Relaxed structures: Ca2SiO4

In Ca2SiO4, every Si atom was replaced by Ti or Sn. Each began in the structure of Ca2SiO4, and the atoms and the lattice relaxed within its symmetry.

Ca2SiO4 (I4/mmm), relaxed in PBEsol+U (VASP):
{"group": "I4/mmm", "cell": {"a": 3.566, "c": 11.58}, "sites": [["Ca", "4e", 0, 0, 0.3536], ["O", "4c", 0, 0.5, 0], ["O", "4e", 0, 0, 0.1564], ["Si", "2a", 0, 0, 0]]}

Ca2SiO4 (I4/mmm), relaxed in M06-SX (VASP):
{"group": "I4/mmm", "cell": {"a": 3.568, "c": 11.731}, "sites": [["Ca", "4e", 0, 0, 0.3543], ["O", "4c", 0, 0.5, 0], ["O", "4e", 0, 0, 0.1539], ["Si", "2a", 0, 0, 0]]}

Ca2TiO4 (I4/mmm), unstable to distortion according to a learned potential, relaxed in PBEsol (Quantum ESPRESSO):
{"group": "I4/mmm", "cell": {"a": 3.809, "c": 11.813}, "sites": [["Ca", "4e", 0, 0, 0.354], ["O", "4c", 0, 0.5, 0], ["O", "4e", 0, 0, 0.1663], ["Ti", "2a", 0, 0, 0]]}

Ca2TiO4 (I4/mmm), unstable to distortion according to a learned potential, relaxed in PBEsol+U (VASP):
{"group": "I4/mmm", "cell": {"a": 3.85, "c": 11.836}, "sites": [["Ca", "4e", 0, 0, 0.3535], ["O", "4c", 0, 0.5, 0], ["O", "4e", 0, 0, 0.1676], ["Ti", "2a", 0, 0, 0]]}

Ca2TiO4 (I4/mmm), unstable to distortion according to a learned potential, relaxed in optPBE-vdW (VASP):
{"group": "I4/mmm", "cell": {"a": 3.852, "c": 12.0}, "sites": [["Ca", "4e", 0, 0, 0.3537], ["O", "4c", 0, 0.5, 0], ["O", "4e", 0, 0, 0.166], ["Ti", "2a", 0, 0, 0]]}

Ca2TiO4 (I4/mmm), unstable to distortion according to a learned potential, relaxed in M06-SX (VASP):
{"group": "I4/mmm", "cell": {"a": 3.815, "c": 12.003}, "sites": [["Ca", "4e", 0, 0, 0.3536], ["O", "4c", 0, 0.5, 0], ["O", "4e", 0, 0, 0.1643], ["Ti", "2a", 0, 0, 0]]}

Ca2SnO4 (I4/mmm), unstable to distortion according to a learned potential, relaxed in PBEsol+U (VASP):
{"group": "I4/mmm", "cell": {"a": 4.02, "c": 11.88}, "sites": [["Ca", "4e", 0, 0, 0.3531], ["O", "4c", 0, 0.5, 0], ["O", "4e", 0, 0, 0.1722], ["Sn", "2a", 0, 0, 0]]}

Ca2SnO4 (I4/mmm), unstable to distortion according to a learned potential, relaxed in optPBE-vdW (VASP):
{"group": "I4/mmm", "cell": {"a": 4.059, "c": 12.056}, "sites": [["Ca", "4e", 0, 0, 0.3529], ["O", "4c", 0, 0.5, 0], ["O", "4e", 0, 0, 0.1714], ["Sn", "2a", 0, 0, 0]]}

Ca2SnO4 (I4/mmm), unstable to distortion according to a learned potential, relaxed in LAK (VASP):
{"group": "I4/mmm", "cell": {"a": 4.013, "c": 12.05}, "sites": [["Ca", "4e", 0, 0, 0.3528], ["O", "4c", 0, 0.5, 0], ["O", "4e", 0, 0, 0.1702], ["Sn", "2a", 0, 0, 0]]}

Ca2SnO4 (I4/mmm), unstable to distortion according to a learned potential, relaxed in M06-SX (VASP):
{"group": "I4/mmm", "cell": {"a": 3.996, "c": 12.079}, "sites": [["Ca", "4e", 0, 0, 0.3527], ["O", "4c", 0, 0.5, 0], ["O", "4e", 0, 0, 0.1693], ["Sn", "2a", 0, 0, 0]]}

Ca2TiO4 (I4/mmm), held on the lattice of Ca2SiO4, relaxed in HSE06 (VASP):
{"group": "I4/mmm", "cell": {"a": 3.569, "c": 11.65}, "sites": [["Ca", "4e", 0, 0, 0.3518], ["O", "4c", 0, 0.5, 0], ["O", "4e", 0, 0, 0.1672], ["Ti", "2a", 0, 0, 0]]}

Ca2TiO4 (I4/mmm), held on the lattice of Ca2SiO4, relaxed in PBEsol (Quantum ESPRESSO):
{"group": "I4/mmm", "cell": {"a": 3.567, "c": 11.581}, "sites": [["Ca", "4e", 0, 0, 0.3525], ["O", "4c", 0, 0.5, 0], ["O", "4e", 0, 0, 0.1684], ["Ti", "2a", 0, 0, 0]]}

Ca2TiO4 (I4/mmm), held on the lattice of Ca2SiO4, relaxed in r2SCAN (VASP):
{"group": "I4/mmm", "cell": {"a": 3.57, "c": 11.68}, "sites": [["Ca", "4e", 0, 0, 0.3521], ["O", "4c", 0, 0.5, 0], ["O", "4e", 0, 0, 0.1677], ["Ti", "2a", 0, 0, 0]]}

Ca2TiO4 (I4/mmm), held on the lattice of Ca2SiO4, relaxed in PBEsol+U (VASP):
{"group": "I4/mmm", "cell": {"a": 3.566, "c": 11.58}, "sites": [["Ca", "4e", 0, 0, 0.3519], ["O", "4c", 0, 0.5, 0], ["O", "4e", 0, 0, 0.1696], ["Ti", "2a", 0, 0, 0]]}

Ca2TiO4 (I4/mmm), held on the lattice of Ca2SiO4, relaxed in optPBE-vdW (VASP):
{"group": "I4/mmm", "cell": {"a": 3.607, "c": 11.75}, "sites": [["Ca", "4e", 0, 0, 0.3521], ["O", "4c", 0, 0.5, 0], ["O", "4e", 0, 0, 0.168], ["Ti", "2a", 0, 0, 0]]}

Ca2TiO4 (I4/mmm), held on the lattice of Ca2SiO4, relaxed in M06-SX (VASP):
{"group": "I4/mmm", "cell": {"a": 3.568, "c": 11.732}, "sites": [["Ca", "4e", 0, 0, 0.3519], ["O", "4c", 0, 0.5, 0], ["O", "4e", 0, 0, 0.1669], ["Ti", "2a", 0, 0, 0]]}
